Relaxed structures: Ni8Ge3Si5

Biaxial strain was applied to Ni8Ge3Si5 in the (001) plane. Positive strain is tensile. Indices refer to the conventional cell of the ordered crystal (Pm). The atoms and the rest of the lattice relaxed, so that the only stress is the imposed one.

Ni8Ge3Si5 (Pm), relaxed in r2SCAN:
{"group": "Pm", "cell": {"a": 5.226, "b": 3.356, "c": 11.323, "beta": 90.07}, "sites": [["Ge", "1a", 0.6853, 0, 0.0398], ["Ge", "1b", 0.3153, 0.5, 0.4615], ["Ge", "1b", 0.8148, 0.5, 0.2898], ["Ni", "1a", 0.0008, 0, 0.4079], ["Ni", "1a", 0.0136, 0, 0.9015], ["Ni", "1a", 0.5017, 0, 0.3446], ["Ni", "1a", 0.5063, 0, 0.8416], ["Ni", "1b", 0.0068, 0.5, 0.0929], ["Ni", "1b", 0.4818, 0.5, 0.1542], ["Ni", "1b", 0.496, 0.5, 0.6585], ["Ni", "1b", 0.9878, 0.5, 0.5993], ["Si", "1a", 0.1809, 0, 0.7095], ["Si", "1a", 0.1854, 0, 0.2081], ["Si", "1a", 0.6842, 0, 0.545], ["Si", "1b", 0.3183, 0.5, 0.9544], ["Si", "1b", 0.821, 0.5, 0.7913]]}

Ni8Ge3Si5 (Pm), -0.75% biaxial strain in the (001) plane, relaxed in PBEsol:
{"group": "Pm", "cell": {"a": 5.183, "b": 3.332, "c": 11.306, "beta": 90.05}, "sites": [["Ge", "1a", 0.6848, 0, 0.0404], ["Ge", "1b", 0.3159, 0.5, 0.461], ["Ge", "1b", 0.8156, 0.5, 0.2903], ["Ni", "1a", 0.0021, 0, 0.4088], ["Ni", "1a", 0.015, 0, 0.9023], ["Ni", "1a", 0.5032, 0, 0.3437], ["Ni", "1a", 0.5085, 0, 0.8409], ["Ni", "1b", 0.0049, 0.5, 0.092], ["Ni", "1b", 0.4807, 0.5, 0.155], ["Ni", "1b", 0.4939, 0.5, 0.6593], ["Ni", "1b", 0.9863, 0.5, 0.5985], ["Si", "1a", 0.181, 0, 0.7089], ["Si", "1a", 0.1848, 0, 0.2075], ["Si", "1a", 0.6838, 0, 0.5457], ["Si", "1b", 0.3186, 0.5, 0.9538], ["Si", "1b", 0.8209, 0.5, 0.7919]]}

Ni8Ge3Si5 (Pm), -1.5% biaxial strain in the (001) plane, relaxed in PBEsol:
{"group": "Pm", "cell": {"a": 5.144, "b": 3.306, "c": 11.396, "beta": 90.04}, "sites": [["Ge", "1a", 0.6845, 0, 0.0395], ["Ge", "1b", 0.3162, 0.5, 0.4618], ["Ge", "1b", 0.8161, 0.5, 0.2896], ["Ni", "1a", 0.002, 0, 0.4085], ["Ni", "1a", 0.0147, 0, 0.9019], ["Ni", "1a", 0.503, 0, 0.344], ["Ni", "1a", 0.5085, 0, 0.8411], ["Ni", "1b", 0.0046, 0.5, 0.0924], ["Ni", "1b", 0.4815, 0.5, 0.1547], ["Ni", "1b", 0.4936, 0.5, 0.6591], ["Ni", "1b", 0.9865, 0.5, 0.5989], ["Si", "1a", 0.1809, 0, 0.7096], ["Si", "1a", 0.185, 0, 0.2082], ["Si", "1a", 0.6839, 0, 0.5451], ["Si", "1b", 0.3183, 0.5, 0.9545], ["Si", "1b", 0.8208, 0.5, 0.7911]]}

Ni8Ge3Si5 (Pm), -2.25% biaxial strain in the (001) plane, relaxed in PBEsol:
{"group": "Pm", "cell": {"a": 5.105, "b": 3.281, "c": 11.498, "beta": 90.01}, "sites": [["Ge", "1a", 0.6845, 0, 0.0385], ["Ge", "1b", 0.3163, 0.5, 0.4627], ["Ge", "1b", 0.8163, 0.5, 0.2888], ["Ni", "1a", 0.0017, 0, 0.4081], ["Ni", "1a", 0.0142, 0, 0.9014], ["Ni", "1a", 0.5027, 0, 0.3445], ["Ni", "1a", 0.5084, 0, 0.8415], ["Ni", "1b", 0.0044, 0.5, 0.0929], ["Ni", "1b", 0.4823, 0.5, 0.1542], ["Ni", "1b", 0.4935, 0.5, 0.6587], ["Ni", "1b", 0.9868, 0.5, 0.5994], ["Si", "1a", 0.181, 0, 0.7104], ["Si", "1a", 0.1855, 0, 0.2089], ["Si", "1a", 0.6843, 0, 0.5444], ["Si", "1b", 0.3177, 0.5, 0.9553], ["Si", "1b", 0.8205, 0.5, 0.7903]]}

Ni8Ge3Si5 (Pm), -2.25% biaxial strain in the (001) plane, relaxed in r2SCAN:
{"group": "Pm", "cell": {"a": 5.108, "b": 3.281, "c": 11.598, "beta": 90.01}, "sites": [["Ge", "1a", 0.6848, 0, 0.0372], ["Ge", "1b", 0.3158, 0.5, 0.4639], ["Ge", "1b", 0.8157, 0.5, 0.2877], ["Ni", "1a", 0.0007, 0, 0.4069], ["Ni", "1a", 0.013, 0, 0.9002], ["Ni", "1a", 0.5016, 0, 0.3457], ["Ni", "1a", 0.5069, 0, 0.8423], ["Ni", "1b", 0.0054, 0.5, 0.0941], ["Ni", "1b", 0.4835, 0.5, 0.1531], ["Ni", "1b", 0.4949, 0.5, 0.6579], ["Ni", "1b", 0.988, 0.5, 0.6005], ["Si", "1a", 0.1811, 0, 0.7116], ["Si", "1a", 0.1864, 0, 0.21], ["Si", "1a", 0.685, 0, 0.5433], ["Si", "1b", 0.317, 0.5, 0.9564], ["Si", "1b", 0.8203, 0.5, 0.7891]]}

Ni8Ge3Si5 (Pm), -2.25% biaxial strain in the (001) plane, other dimensions held, relaxed in PBEsol:
{"group": "Pm", "cell": {"a": 5.105, "b": 3.281, "c": 11.22, "beta": 90.07}, "sites": [["Ge", "1a", 0.6829, 0, 0.0402], ["Ge", "1b", 0.3178, 0.5, 0.4613], ["Ge", "1b", 0.8177, 0.5, 0.29], ["Ni", "1a", 0.0032, 0, 0.4093], ["Ni", "1a", 0.0158, 0, 0.903], ["Ni", "1a", 0.5043, 0, 0.3432], ["Ni", "1a", 0.5098, 0, 0.8404], ["Ni", "1b", 0.0033, 0.5, 0.0914], ["Ni", "1b", 0.4802, 0.5, 0.1555], ["Ni", "1b", 0.4924, 0.5, 0.6598], ["Ni", "1b", 0.9853, 0.5, 0.5979], ["Si", "1a", 0.1794, 0, 0.709], ["Si", "1a", 0.183, 0, 0.2078], ["Si", "1a", 0.6821, 0, 0.5455], ["Si", "1b", 0.3202, 0.5, 0.9539], ["Si", "1b", 0.8225, 0.5, 0.7918]]}
